Relaxed structures from a DFT study of Fe on Ga's site in GaN (P63mc)

They can include metastable forms and reference structures, such as a clean host or a free molecule. Learned potentials proposed many of the starting structures, and made any amorphous part.

A periodic cell (FeGa69N70, charge -1, atomic moments summing to 3.7 μB), relaxed in r2SCAN:
140
Lattice="9.5516 5.5146 -5.1844 3.1839 11.0292 5.1844 11.1435 -2.7573 5.1844" pbc="T T T"
N 7.958 4.593 -3.229
N 11.149 4.589 -3.224
N 9.563 7.343 -3.15
Ga 6.371 3.679 -2.59
Ga 9.551 3.683 -2.595
Ga 7.975 6.438 -2.592
Ga 11.141 6.434 -2.584
N 1.671 0.88 -0.647
N 6.367 3.675 -0.634
N 9.549 3.678 -0.639
N 12.73 3.675 -0.639
N 15.898 3.677 -0.635
N 7.952 6.43 -0.623
N 11.153 6.426 -0.62
N 14.326 6.434 -0.63
N 9.551 9.199 -0.624
N 12.733 9.19 -0.632
N 11.144 11.947 -0.634
Ga 3.188 1.831 0.005
Ga 6.378 1.838 0.007
Ga 9.553 1.84 -0.004
Ga 12.74 1.839 -0.002
Ga 4.771 4.595 0.004
Ga 7.956 4.597 0.002
Ga 11.141 4.592 0.004
Ga 14.319 4.594 0.005
Ga 17.512 4.59 0
Ga 6.366 7.352 0.003
Ga 9.552 7.353 -0.011
Ga 12.734 7.351 0.008
Ga 15.921 7.353 0.002
Ga 7.959 10.11 0.003
Ga 11.139 10.11 0.006
Ga 14.323 10.11 0.002
Ga 12.735 12.874 0.002
N 9.545 1.843 1.941
N 12.744 1.843 1.943
N 4.777 -0.918 1.957
N 3.193 1.838 1.965
N 6.37 1.84 1.96
N 15.921 1.841 1.956
N 1.592 4.597 1.957
N 4.775 4.597 1.959
N 7.958 4.596 1.957
N 11.144 4.592 1.959
N 14.327 4.598 1.958
N 17.51 4.596 1.959
N 6.366 7.355 1.958
N 9.553 7.354 1.953
N 12.738 7.355 1.962
N 15.92 7.355 1.956
N 19.104 7.353 1.957
N 7.958 10.113 1.958
N 11.146 10.111 1.96
N 14.327 10.111 1.955
N 17.511 10.11 1.955
N 9.552 12.867 1.956
N 12.738 12.867 1.955
N 15.922 12.863 1.956
Ga 4.777 0.92 2.599
Ga 7.964 0.919 2.598
Ga 11.145 0.928 2.601
Ga 14.327 0.92 2.597
Ga 3.178 3.674 2.595
Ga 6.367 3.678 2.597
Ga 9.55 3.673 2.597
Ga 12.737 3.673 2.601
Ga 15.923 3.68 2.596
Ga 4.776 6.435 2.597
Ga 7.961 6.436 2.591
Ga 11.143 6.432 2.592
Ga 14.33 6.434 2.598
Ga 17.516 6.431 2.592
Ga 20.698 6.413 2.589
Ga 6.364 9.196 2.599
Ga 9.55 9.191 2.592
Ga 12.737 9.193 2.6
Ga 15.919 9.192 2.596
Ga 19.105 9.186 2.592
Ga 14.328 11.949 2.596
Ga 17.516 11.948 2.594
Ga 7.958 11.952 2.601
Ga 11.144 11.951 2.594
Ga 15.92 14.706 2.592
N 9.48 -1.863 4.519
N 7.954 0.924 4.549
N 14.33 0.92 4.549
N 11.133 0.991 4.513
N 9.542 3.691 4.549
N 7.963 6.434 4.547
N 11.145 6.434 4.545
N 14.332 6.437 4.548
N 17.511 6.433 4.548
N 3.186 9.191 4.549
N 9.554 9.189 4.546
N 12.738 9.192 4.549
N 15.921 9.192 4.545
N 19.102 9.188 4.546
N 11.151 11.948 4.544
N 14.331 11.948 4.546
N 17.513 11.947 4.543
N 20.69 11.936 4.549
N 6.364 3.679 4.551
N 12.744 3.686 4.552
N 15.918 3.678 4.551
N 4.776 6.433 4.551
N 6.38 9.175 4.551
N 7.984 11.949 4.552
Fe 11.15 -0.928 5.179
Ga 9.561 1.837 5.182
Ga 12.717 1.829 5.181
Ga 7.958 4.599 5.186
Ga 11.144 4.592 5.185
Ga 14.328 4.599 5.192
Ga 6.372 7.35 5.187
Ga 9.555 7.354 5.188
Ga 12.737 7.352 5.187
Ga 15.921 7.356 5.187
Ga 4.785 10.118 5.186
Ga 7.961 10.112 5.187
Ga 11.144 10.112 5.186
Ga 14.33 10.111 5.195
Ga 17.513 10.111 5.185
Ga 20.692 10.108 5.188
Ga 19.105 12.869 5.186
Ga 22.285 12.886 5.181
N 11.143 4.595 7.139
N 14.327 4.597 7.145
N 12.736 7.348 7.132
N 9.554 7.355 7.141
N 15.919 7.353 7.135
N 11.137 10.116 7.13
N 14.328 10.112 7.14
N 17.516 10.114 7.134
Ga 12.734 3.672 7.78
Ga 11.147 6.434 7.783
Ga 14.328 6.439 7.783
Ga 9.554 9.195 7.784
Ga 12.73 9.192 7.79
Ga 15.922 9.194 7.803

A periodic cell (FeGa69N70, charge +1, atomic moments summing to 3.8 μB), relaxed in r2SCAN:
140
Lattice="9.5516 5.5146 -5.1844 3.1839 11.0292 5.1844 11.1435 -2.7573 5.1844" pbc="T T T"
N 9.579 7.369 -3.261
N 7.968 4.603 -3.241
N 11.149 4.594 -3.232
Ga 6.37 3.679 -2.593
Ga 9.557 3.675 -2.587
Ga 7.956 6.437 -2.601
Ga 11.161 6.428 -2.592
N 7.966 6.438 -0.656
N 1.567 0.908 -0.63
N 6.368 3.678 -0.644
N 9.553 3.679 -0.639
N 12.743 3.674 -0.639
N 15.937 3.678 -0.64
N 11.146 6.433 -0.646
N 14.328 6.433 -0.637
N 9.553 9.193 -0.642
N 12.737 9.192 -0.632
N 11.146 11.949 -0.637
Ga 3.19 1.84 0.015
Ga 6.365 1.841 -0.002
Ga 9.546 1.839 -0.008
Ga 12.736 1.836 -0.004
Ga 4.78 4.597 0
Ga 7.96 4.597 -0.005
Ga 11.148 4.595 -0.004
Ga 14.332 4.597 -0.001
Ga 17.512 4.618 0
Ga 6.369 7.352 -0.004
Ga 9.557 7.356 -0.004
Ga 12.736 7.353 0.003
Ga 15.912 7.362 0
Ga 7.961 10.115 -0.003
Ga 11.145 10.111 0.004
Ga 14.331 10.112 0.003
Ga 12.743 12.859 0
N 6.365 1.844 1.95
N 7.959 4.6 1.945
N 11.145 4.598 1.948
N 17.517 4.601 1.945
N 6.37 7.352 1.946
N 9.553 7.355 1.946
N 7.963 10.112 1.949
N 4.778 -0.916 1.955
N 3.19 1.842 1.956
N 9.551 1.841 1.95
N 12.733 1.836 1.959
N 15.922 1.84 1.952
N 1.594 4.596 1.957
N 4.773 4.596 1.951
N 14.33 4.595 1.951
N 12.735 7.354 1.953
N 15.92 7.352 1.951
N 19.102 7.358 1.953
N 11.144 10.112 1.954
N 14.327 10.111 1.955
N 17.511 10.11 1.951
N 9.554 12.873 1.951
N 12.736 12.872 1.951
N 15.92 12.867 1.951
Ga 4.783 0.92 2.597
Ga 7.955 0.927 2.583
Ga 11.135 0.916 2.572
Ga 14.33 0.92 2.592
Ga 3.189 3.68 2.606
Ga 6.369 3.682 2.59
Ga 9.551 3.684 2.583
Ga 12.734 3.68 2.587
Ga 15.919 3.678 2.592
Ga 4.781 6.434 2.591
Ga 7.963 6.437 2.588
Ga 11.142 6.437 2.59
Ga 14.326 6.436 2.59
Ga 17.509 6.44 2.598
Ga 20.694 6.451 2.597
Ga 6.374 9.189 2.585
Ga 9.553 9.191 2.59
Ga 12.735 9.192 2.593
Ga 15.919 9.192 2.591
Ga 19.103 9.201 2.593
Ga 7.963 11.948 2.589
Ga 11.145 11.949 2.591
Ga 14.328 11.949 2.591
Ga 17.512 11.949 2.59
Ga 15.928 14.701 2.593
N 9.59 -1.807 4.519
N 7.956 0.926 4.54
N 14.322 0.912 4.548
N 6.371 3.68 4.543
N 9.554 3.68 4.538
N 12.725 3.659 4.544
N 15.92 3.674 4.541
N 4.782 6.433 4.544
N 7.967 6.435 4.54
N 11.144 6.431 4.543
N 14.324 6.423 4.543
N 17.515 6.433 4.545
N 3.194 9.187 4.541
N 6.375 9.187 4.54
N 9.552 9.19 4.543
N 12.732 9.188 4.548
N 15.922 9.185 4.546
N 19.11 9.199 4.545
N 7.951 11.947 4.543
N 11.138 11.95 4.543
N 17.517 11.949 4.547
N 14.327 11.95 4.546
N 20.713 11.967 4.545
N 11.11 0.899 4.553
Fe 11.148 -0.916 5.176
Ga 12.742 1.83 5.201
Ga 9.528 1.858 5.193
Ga 7.96 4.602 5.182
Ga 11.141 4.599 5.187
Ga 14.325 4.587 5.183
Ga 6.377 7.348 5.182
Ga 12.735 7.348 5.177
Ga 15.916 7.345 5.177
Ga 9.554 7.354 5.185
Ga 4.789 10.087 5.19
Ga 7.964 10.107 5.186
Ga 11.139 10.112 5.177
Ga 14.327 10.109 5.164
Ga 17.512 10.108 5.181
Ga 20.701 10.115 5.184
Ga 19.106 12.868 5.184
Ga 22.314 12.864 5.184
N 11.147 4.596 7.139
N 14.329 4.591 7.134
N 9.554 7.354 7.141
N 12.741 7.351 7.135
N 15.921 7.351 7.134
N 11.144 10.116 7.135
N 14.331 10.11 7.123
N 17.509 10.11 7.142
Ga 12.737 9.193 7.735
Ga 12.739 3.681 7.782
Ga 11.146 6.436 7.772
Ga 14.333 6.427 7.769
Ga 9.553 9.192 7.771
Ga 15.916 9.184 7.762

A periodic cell (FeGa69N70, atomic moments summing to 4.6 μB), relaxed in r2SCAN:
140
Lattice="9.5516 5.5146 -5.1844 3.1839 11.0292 5.1844 11.1435 -2.7573 5.1844" pbc="T T T"
N 7.957 4.595 -3.231
N 11.144 4.595 -3.232
N 9.552 7.354 -3.223
Ga 6.366 3.676 -2.59
Ga 9.551 3.678 -2.592
Ga 7.957 6.434 -2.592
Ga 11.146 6.433 -2.594
N 1.609 0.912 -0.646
N 6.365 3.674 -0.637
N 9.55 3.675 -0.639
N 12.734 3.675 -0.641
N 15.915 3.677 -0.634
N 7.956 6.432 -0.638
N 11.145 6.432 -0.64
N 14.328 6.433 -0.635
N 9.551 9.192 -0.64
N 12.736 9.19 -0.634
N 11.144 11.947 -0.635
Ga 3.188 1.839 0.002
Ga 6.369 1.838 0.003
Ga 9.55 1.837 -0.004
Ga 12.736 1.837 -0.006
Ga 4.775 4.595 0.003
Ga 7.957 4.594 -0.002
Ga 11.142 4.594 -0.004
Ga 14.322 4.594 0.002
Ga 17.51 4.595 0.001
Ga 6.365 7.352 -0.002
Ga 9.551 7.352 -0.009
Ga 12.734 7.351 0.001
Ga 15.92 7.353 0.001
Ga 7.958 10.11 -0.004
Ga 11.142 10.109 0.002
Ga 14.328 10.11 0.002
Ga 12.737 12.867 0.001
N 9.55 1.839 1.949
N 12.737 1.839 1.947
N 11.143 4.596 1.95
N 9.552 7.354 1.946
N 7.959 10.111 1.95
N 4.778 -0.918 1.955
N 3.186 1.839 1.955
N 6.368 1.839 1.956
N 15.919 1.839 1.954
N 1.593 4.598 1.955
N 4.774 4.595 1.956
N 7.959 4.596 1.951
N 14.325 4.596 1.955
N 17.509 4.595 1.954
N 6.367 7.353 1.951
N 12.735 7.353 1.954
N 15.919 7.353 1.954
N 19.102 7.354 1.952
N 11.143 10.111 1.955
N 14.327 10.11 1.955
N 17.511 10.111 1.952
N 9.55 12.867 1.955
N 12.735 12.868 1.954
N 15.92 12.867 1.952
Ga 4.777 0.919 2.597
Ga 7.96 0.92 2.593
Ga 11.144 0.922 2.586
Ga 14.326 0.92 2.592
Ga 3.183 3.677 2.597
Ga 6.368 3.678 2.594
Ga 9.552 3.677 2.59
Ga 12.733 3.676 2.593
Ga 15.917 3.677 2.595
Ga 4.777 6.434 2.594
Ga 7.96 6.435 2.588
Ga 11.141 6.434 2.591
Ga 14.327 6.434 2.594
Ga 17.511 6.434 2.592
Ga 20.696 6.438 2.591
Ga 6.367 9.192 2.59
Ga 9.55 9.191 2.591
Ga 12.735 9.191 2.594
Ga 15.919 9.192 2.592
Ga 19.104 9.193 2.59
Ga 7.957 11.948 2.593
Ga 11.143 11.949 2.594
Ga 14.327 11.949 2.592
Ga 17.513 11.95 2.59
Ga 15.921 14.706 2.59
N 9.54 -1.846 4.541
N 7.961 0.919 4.547
N 11.146 0.937 4.537
N 14.328 0.919 4.546
N 6.369 3.676 4.547
N 9.551 3.68 4.543
N 12.738 3.68 4.546
N 15.917 3.675 4.547
N 4.777 6.433 4.547
N 7.963 6.434 4.542
N 11.144 6.433 4.545
N 14.326 6.433 4.546
N 17.51 6.433 4.545
N 3.186 9.191 4.547
N 6.372 9.187 4.544
N 9.551 9.19 4.545
N 12.733 9.189 4.546
N 15.918 9.19 4.545
N 19.102 9.189 4.543
N 7.964 11.948 4.546
N 11.142 11.947 4.546
N 14.327 11.947 4.544
N 17.513 11.948 4.543
N 20.695 11.943 4.551
Fe 11.147 -0.918 5.182
Ga 9.552 1.843 5.183
Ga 12.739 1.842 5.186
Ga 7.96 4.598 5.183
Ga 11.144 4.596 5.185
Ga 14.328 4.597 5.188
Ga 6.371 7.351 5.183
Ga 9.553 7.353 5.185
Ga 12.734 7.352 5.185
Ga 15.917 7.352 5.18
Ga 4.78 10.108 5.184
Ga 7.96 10.111 5.186
Ga 11.142 10.11 5.185
Ga 14.325 10.109 5.181
Ga 17.511 10.111 5.178
Ga 20.692 10.106 5.186
Ga 19.103 12.867 5.185
Ga 22.287 12.866 5.186
N 11.145 4.598 7.139
N 14.328 4.596 7.141
N 9.554 7.355 7.139
N 12.736 7.352 7.138
N 15.918 7.352 7.134
N 11.142 10.111 7.138
N 14.327 10.111 7.134
N 17.512 10.112 7.132
Ga 12.736 3.678 7.781
Ga 11.144 6.435 7.782
Ga 14.328 6.435 7.778
Ga 9.553 9.192 7.782
Ga 12.734 9.191 7.775
Ga 15.921 9.191 7.771

A periodic cell (FeGa69N70, charge +2, atomic moments summing to 2.9 μB), relaxed in r2SCAN:
140
Lattice="9.5516 5.5146 -5.1844 3.1839 11.0292 5.1844 11.1435 -2.7573 5.1844" pbc="T T T"
N 9.536 7.394 -3.327
N 7.965 4.603 -3.235
N 11.143 4.601 -3.243
Ga 6.361 3.673 -2.591
Ga 9.555 3.67 -2.589
Ga 7.927 6.426 -2.596
Ga 11.169 6.423 -2.611
N 7.966 6.437 -0.661
N 11.132 6.44 -0.671
N 9.551 9.19 -0.655
N 1.53 0.926 -0.643
N 6.368 3.676 -0.644
N 9.556 3.672 -0.641
N 12.744 3.677 -0.642
N 15.946 3.678 -0.64
N 14.328 6.434 -0.645
N 12.738 9.192 -0.642
N 11.146 11.95 -0.64
Ga 6.366 1.839 -0.002
Ga 9.553 1.832 -0.006
Ga 12.737 1.838 -0.006
Ga 3.195 1.853 0.002
Ga 4.785 4.597 0.002
Ga 7.963 4.591 -0.006
Ga 11.146 4.596 -0.01
Ga 14.333 4.6 -0.001
Ga 17.506 4.621 0.013
Ga 6.365 7.357 -0.006
Ga 9.55 7.358 -0.003
Ga 12.735 7.356 -0.007
Ga 15.913 7.359 0
Ga 7.959 10.117 -0.005
Ga 11.147 10.111 -0.001
Ga 14.334 10.112 0
Ga 12.741 12.853 0.002
N 3.182 1.841 1.942
N 6.37 1.836 1.949
N 4.775 4.592 1.95
N 7.962 4.594 1.944
N 11.144 4.6 1.941
N 17.51 4.6 1.95
N 6.371 7.349 1.943
N 9.553 7.354 1.941
N 12.732 7.35 1.943
N 7.963 10.11 1.945
N 11.141 10.111 1.948
N 17.512 10.116 1.949
N 15.921 12.873 1.949
N 4.784 -0.918 1.953
N 9.561 1.833 1.964
N 12.728 1.832 1.964
N 15.918 1.837 1.952
N 1.593 4.602 1.954
N 14.325 4.591 1.95
N 15.917 7.351 1.95
N 19.095 7.366 1.955
N 14.328 10.112 1.953
N 9.551 12.871 1.954
N 12.735 12.871 1.952
Ga 4.784 0.916 2.591
Ga 7.958 0.921 2.587
Ga 11.145 0.903 2.564
Ga 14.328 0.918 2.585
Ga 3.189 3.682 2.6
Ga 6.37 3.677 2.59
Ga 9.555 3.682 2.584
Ga 12.73 3.679 2.584
Ga 15.909 3.672 2.592
Ga 4.779 6.432 2.589
Ga 7.963 6.434 2.585
Ga 11.142 6.436 2.588
Ga 14.323 6.433 2.585
Ga 17.503 6.443 2.598
Ga 20.688 6.485 2.594
Ga 6.375 9.186 2.581
Ga 9.553 9.191 2.589
Ga 12.734 9.19 2.582
Ga 15.921 9.193 2.585
Ga 19.101 9.212 2.594
Ga 7.96 11.944 2.585
Ga 11.144 11.946 2.59
Ga 14.33 11.95 2.585
Ga 17.513 11.954 2.587
Ga 15.931 14.704 2.588
N 7.966 0.919 4.542
N 14.323 0.916 4.54
N 6.373 3.674 4.541
N 9.562 3.671 4.539
N 12.726 3.662 4.54
N 15.92 3.672 4.54
N 4.78 6.433 4.541
N 7.966 6.434 4.537
N 11.147 6.432 4.542
N 14.324 6.426 4.54
N 17.512 6.436 4.542
N 3.191 9.183 4.537
N 6.373 9.194 4.537
N 9.555 9.192 4.544
N 12.737 9.188 4.54
N 15.924 9.189 4.541
N 19.109 9.202 4.545
N 7.943 11.946 4.541
N 11.14 11.946 4.548
N 14.331 11.949 4.542
N 17.518 11.954 4.546
N 20.71 11.966 4.545
N 9.635 -1.81 4.566
N 11.132 0.854 4.597
Fe 11.152 -0.918 5.181
Ga 12.768 1.849 5.205
Ga 9.521 1.858 5.202
Ga 7.959 4.6 5.182
Ga 11.144 4.602 5.187
Ga 14.33 4.591 5.181
Ga 6.373 7.347 5.18
Ga 15.916 7.35 5.173
Ga 9.554 7.353 5.182
Ga 12.737 7.351 5.174
Ga 4.78 10.075 5.179
Ga 7.966 10.106 5.184
Ga 11.147 10.107 5.178
Ga 14.33 10.108 5.157
Ga 17.512 10.113 5.177
Ga 20.702 10.11 5.188
Ga 22.312 12.83 5.196
Ga 19.107 12.869 5.187
N 11.146 4.603 7.138
N 14.328 4.593 7.132
N 15.92 7.347 7.133
N 9.555 7.356 7.136
N 12.741 7.355 7.141
N 11.158 10.107 7.148
N 14.335 10.107 7.123
N 17.508 10.108 7.141
Ga 12.753 9.188 7.733
Ga 15.921 9.179 7.734
Ga 12.737 3.691 7.782
Ga 11.143 6.44 7.773
Ga 14.332 6.426 7.766
Ga 9.558 9.188 7.773

A periodic cell (FeGa35N36, charge +3, net moment 2 μB), relaxed in HSE06:
72
Lattice="9.5516 0 0 4.7758 8.2719 0 0 0 10.3689" pbc="T T T"
Ga 3.234 1.895 0.034
Ga 6.333 1.89 0.031
Ga 4.787 4.602 0.011
Ga 7.907 4.614 0.027
Ga 11.216 4.608 0.03
Ga 6.359 7.293 0.03
Ga 12.761 7.295 0.03
Ga 9.556 7.354 0.025
N 9.557 1.83 1.761
N 7.957 4.594 1.948
N 6.37 7.343 1.95
N 3.193 1.843 1.954
N 6.366 1.844 1.952
N 4.781 4.595 1.954
N 11.156 4.593 1.95
N 12.743 7.342 1.952
N 9.556 7.351 1.964
Ga 1.663 0.877 2.587
Ga 4.78 0.908 2.615
Ga 7.894 0.876 2.59
Ga 3.199 3.682 2.619
Ga 6.363 3.682 2.618
Ga 9.555 3.75 2.586
Ga 4.781 6.421 2.618
Ga 7.972 6.436 2.612
Ga 11.139 6.435 2.614
N 1.594 0.925 4.514
N 7.971 0.923 4.516
N 9.559 3.672 4.514
N 4.783 0.922 4.556
N 3.192 3.679 4.557
N 6.378 3.68 4.558
N 4.786 6.438 4.557
N 7.968 6.436 4.555
N 11.153 6.436 4.555
Ga 9.558 1.839 5.139
Ga 3.195 1.846 5.179
Ga 6.372 1.847 5.181
Ga 4.784 4.598 5.189
Ga 7.963 4.599 5.18
Ga 11.157 4.598 5.179
Ga 12.746 7.348 5.18
Ga 6.374 7.35 5.18
Ga 9.559 7.355 5.192
N 9.55 1.835 7.099
N 4.779 4.595 7.14
N 9.554 7.351 7.145
N 3.178 1.834 7.152
N 6.375 1.834 7.154
N 7.969 4.59 7.154
N 11.14 4.589 7.152
N 6.371 7.361 7.154
N 12.738 7.357 7.152
Ga 1.58 0.928 7.695
Ga 7.971 0.923 7.698
Ga 9.555 3.658 7.694
Ga 4.778 0.911 7.761
Ga 3.194 3.68 7.762
Ga 6.364 3.68 7.763
Ga 4.779 6.426 7.763
Ga 7.97 6.437 7.765
Ga 11.139 6.436 7.761
N 4.78 0.918 9.731
N 3.197 3.683 9.721
N 6.375 3.681 9.723
N 4.784 6.438 9.723
N 7.971 6.439 9.73
N 11.146 6.435 9.73
N 1.474 1.012 9.782
N 8.075 0.989 9.78
N 9.57 3.526 9.769
Fe 9.552 1.837 10.357

A periodic cell (FeGa35N36, charge +2, net moment 3 μB), relaxed in HSE06:
72
Lattice="9.5516 0 0 4.7758 8.2719 0 0 0 10.3689" pbc="T T T"
Ga 3.204 1.861 0.011
Ga 6.358 1.879 0.021
Ga 4.781 4.59 0.006
Ga 7.93 4.621 0.026
Ga 11.186 4.608 0.029
Ga 6.373 7.312 0.004
Ga 12.767 7.308 0.017
Ga 9.559 7.353 0.015
N 9.548 1.883 1.839
N 3.188 1.844 1.945
N 6.367 7.351 1.943
N 12.744 7.356 1.95
N 6.367 1.848 1.951
N 4.775 4.595 1.953
N 7.949 4.609 1.96
N 11.152 4.605 1.959
N 9.556 7.357 1.959
Ga 1.633 0.897 2.571
Ga 4.777 0.916 2.603
Ga 7.919 0.903 2.586
Ga 3.19 3.681 2.609
Ga 6.362 3.686 2.611
Ga 9.547 3.739 2.594
Ga 4.781 6.427 2.603
Ga 7.965 6.445 2.606
Ga 11.144 6.443 2.607
N 1.59 0.926 4.512
N 4.784 0.925 4.55
N 7.975 0.927 4.524
N 9.557 3.68 4.533
N 4.783 6.434 4.546
N 3.187 3.68 4.554
N 6.377 3.681 4.557
N 7.968 6.439 4.552
N 11.153 6.439 4.554
Ga 3.191 1.843 5.175
Ga 6.375 1.846 5.181
Ga 9.561 1.845 5.16
Ga 4.781 4.597 5.187
Ga 7.964 4.602 5.187
Ga 11.152 4.6 5.186
Ga 6.371 7.351 5.173
Ga 9.559 7.358 5.188
Ga 12.748 7.35 5.176
N 3.182 1.828 7.141
N 9.561 1.831 7.12
N 4.776 4.584 7.139
N 6.372 7.343 7.133
N 9.556 7.349 7.141
N 12.741 7.348 7.142
N 6.38 1.83 7.15
N 7.969 4.586 7.155
N 11.137 4.585 7.157
Ga 1.595 0.902 7.731
Ga 7.977 0.911 7.718
Ga 9.552 3.657 7.745
Ga 4.78 0.91 7.763
Ga 3.188 3.669 7.769
Ga 6.367 3.675 7.771
Ga 4.782 6.42 7.763
Ga 7.97 6.433 7.768
Ga 11.142 6.432 7.766
N 1.53 0.92 9.741
N 4.791 0.919 9.728
N 3.183 3.673 9.727
N 6.378 3.682 9.728
N 4.787 6.422 9.722
N 7.977 6.437 9.727
N 11.153 6.439 9.73
N 8.043 0.947 9.754
N 9.542 3.618 9.795
Fe 9.566 1.842 10.356

A periodic cell (FeGa35N36, charge +1, net moment 4 μB), relaxed in HSE06:
72
Lattice="9.5516 0 0 4.7758 8.2719 0 0 0 10.3689" pbc="T T T"
Ga 3.194 1.854 0.017
Ga 6.366 1.874 0.014
Ga 4.778 4.594 0.004
Ga 7.952 4.614 0.01
Ga 11.16 4.596 0.014
Ga 6.379 7.33 0.012
Ga 12.764 7.328 0.013
Ga 9.559 7.354 0.01
N 9.569 1.847 1.922
N 3.189 1.836 1.954
N 6.378 1.84 1.951
N 4.777 4.592 1.952
N 7.961 4.599 1.954
N 11.148 4.598 1.953
N 6.373 7.348 1.955
N 9.558 7.354 1.956
N 12.744 7.355 1.951
Ga 1.604 0.909 2.594
Ga 4.782 0.916 2.599
Ga 7.956 0.913 2.598
Ga 3.187 3.676 2.601
Ga 6.37 3.682 2.6
Ga 9.552 3.689 2.593
Ga 4.783 6.428 2.6
Ga 7.967 6.435 2.601
Ga 11.146 6.436 2.599
N 1.602 0.92 4.542
N 4.786 0.923 4.548
N 7.97 0.923 4.542
N 3.19 3.678 4.549
N 6.375 3.68 4.547
N 9.559 3.682 4.541
N 4.785 6.434 4.548
N 7.97 6.438 4.549
N 11.154 6.438 4.548
Ga 3.192 1.841 5.182
Ga 6.374 1.845 5.18
Ga 9.563 1.844 5.167
Ga 4.781 4.596 5.184
Ga 7.965 4.6 5.181
Ga 11.151 4.599 5.181
Ga 6.376 7.352 5.181
Ga 9.561 7.356 5.185
Ga 12.746 7.352 5.179
N 3.183 1.833 7.144
N 6.369 1.838 7.141
N 9.557 1.839 7.127
N 4.773 4.59 7.138
N 7.959 4.594 7.137
N 11.142 4.593 7.142
N 6.369 7.347 7.138
N 12.738 7.348 7.14
N 9.555 7.351 7.14
Ga 1.591 0.91 7.749
Ga 7.965 0.918 7.727
Ga 4.777 0.915 7.766
Ga 3.183 3.674 7.771
Ga 6.367 3.68 7.768
Ga 9.547 3.677 7.754
Ga 4.78 6.426 7.768
Ga 7.964 6.433 7.771
Ga 11.143 6.432 7.767
N 1.567 0.909 9.731
N 4.789 0.922 9.73
N 7.998 0.936 9.713
N 3.181 3.674 9.728
N 6.374 3.686 9.726
N 9.535 3.658 9.732
N 4.788 6.43 9.727
N 7.973 6.441 9.728
N 11.154 6.441 9.729
Fe 9.559 1.84 10.361

A periodic cell (FeGa35N36, net moment 5 μB), relaxed in HSE06:
72
Lattice="9.5516 0 0 4.7758 8.2719 0 0 0 10.3689" pbc="T T T"
Ga 3.193 1.844 0.001
Ga 6.371 1.843 0.001
Ga 4.783 4.599 0
Ga 7.964 4.6 0.001
Ga 11.154 4.599 0.001
Ga 6.376 7.351 0
Ga 9.558 7.355 0
Ga 12.742 7.35 0.001
N 3.189 1.837 1.953
N 6.37 1.837 1.953
N 9.554 1.836 1.962
N 4.78 4.594 1.953
N 7.963 4.595 1.953
N 11.148 4.595 1.953
N 6.372 7.351 1.952
N 9.555 7.351 1.953
N 12.739 7.35 1.953
Ga 1.599 0.916 2.59
Ga 4.779 0.917 2.591
Ga 7.959 0.916 2.591
Ga 3.188 3.675 2.592
Ga 6.372 3.676 2.592
Ga 9.555 3.679 2.591
Ga 4.78 6.433 2.591
Ga 7.964 6.433 2.591
Ga 11.147 6.433 2.591
N 1.6 0.921 4.545
N 4.783 0.921 4.544
N 7.966 0.921 4.545
N 3.192 3.679 4.544
N 6.375 3.679 4.545
N 9.559 3.68 4.545
N 4.783 6.436 4.544
N 7.967 6.436 4.544
N 11.151 6.436 4.544
Ga 3.191 1.841 5.183
Ga 6.374 1.841 5.183
Ga 9.559 1.841 5.183
Ga 4.783 4.599 5.184
Ga 7.967 4.599 5.184
Ga 11.151 4.598 5.184
Ga 6.375 7.355 5.183
Ga 9.559 7.356 5.184
Ga 12.742 7.355 5.183
N 3.189 1.838 7.135
N 6.369 1.838 7.136
N 9.555 1.836 7.135
N 4.78 4.594 7.136
N 7.962 4.594 7.137
N 11.149 4.594 7.136
N 12.739 7.349 7.136
N 6.371 7.35 7.136
N 9.555 7.351 7.136
Ga 1.597 0.918 7.772
Ga 4.779 0.917 7.775
Ga 7.961 0.916 7.77
Ga 3.189 3.676 7.775
Ga 6.371 3.675 7.775
Ga 9.556 3.675 7.773
Ga 4.78 6.432 7.775
Ga 7.964 6.433 7.776
Ga 11.147 6.432 7.775
N 1.615 0.916 9.724
N 4.782 0.921 9.727
N 7.948 0.911 9.723
N 3.193 3.68 9.728
N 6.375 3.679 9.729
N 9.562 3.694 9.724
N 4.783 6.436 9.728
N 7.969 6.437 9.727
N 11.149 6.436 9.728
Fe 9.556 1.838 10.367

A periodic cell (FeGa35N36, charge -1, net moment 4 μB), relaxed in HSE06:
72
Lattice="9.5516 0 0 4.7758 8.2719 0 0 0 10.3689" pbc="T T T"
N 9.553 7.351 1.948
N 3.184 1.835 1.954
N 6.363 1.835 1.957
N 9.544 1.829 2.049
N 4.779 4.594 1.951
N 7.962 4.594 1.954
N 11.144 4.592 1.954
N 12.733 7.346 1.956
N 6.371 7.351 1.953
Ga 1.578 0.923 2.592
Ga 4.774 0.918 2.587
Ga 7.965 0.919 2.598
Ga 3.183 3.673 2.583
Ga 6.373 3.672 2.585
Ga 9.551 3.657 2.591
Ga 4.778 6.436 2.585
Ga 7.961 6.431 2.583
Ga 11.144 6.428 2.586
N 4.784 0.919 4.543
N 3.195 3.681 4.539
N 6.375 3.679 4.542
N 4.784 6.436 4.542
N 7.969 6.437 4.541
N 11.149 6.437 4.542
N 1.608 0.918 4.559
N 7.957 0.916 4.56
N 9.56 3.688 4.558
Ga 3.194 1.842 5.182
Ga 6.373 1.84 5.187
Ga 9.557 1.84 5.18
Ga 4.785 4.599 5.183
Ga 7.968 4.6 5.184
Ga 11.153 4.6 5.181
Ga 6.377 7.355 5.184
Ga 9.559 7.355 5.185
Ga 12.741 7.354 5.186
N 3.196 1.843 7.127
N 6.366 1.841 7.133
N 9.555 1.837 7.133
N 4.781 4.596 7.136
N 7.957 4.598 7.13
N 11.157 4.598 7.126
N 6.372 7.344 7.13
N 12.739 7.345 7.133
N 9.555 7.351 7.138
Ga 1.602 0.917 7.782
Ga 4.779 0.921 7.785
Ga 7.961 0.916 7.792
Ga 3.188 3.676 7.779
Ga 6.373 3.675 7.78
Ga 9.558 3.682 7.782
Ga 4.78 6.436 7.779
Ga 7.961 6.431 7.786
Ga 11.149 6.431 7.785
N 1.673 0.892 9.691
N 4.783 0.925 9.733
N 7.896 0.881 9.709
N 3.201 3.684 9.731
N 6.378 3.679 9.731
N 9.57 3.758 9.69
N 4.785 6.439 9.731
N 7.965 6.435 9.733
N 11.154 6.434 9.733
Ga 3.184 1.835 10.36
Ga 6.381 1.831 10.363
Fe 9.554 1.838 10.365
Ga 4.79 4.602 10.364
Ga 7.987 4.591 10.359
Ga 11.141 4.594 10.36
Ga 6.379 7.376 10.359
Ga 9.559 7.355 10.356
Ga 12.737 7.366 10.363
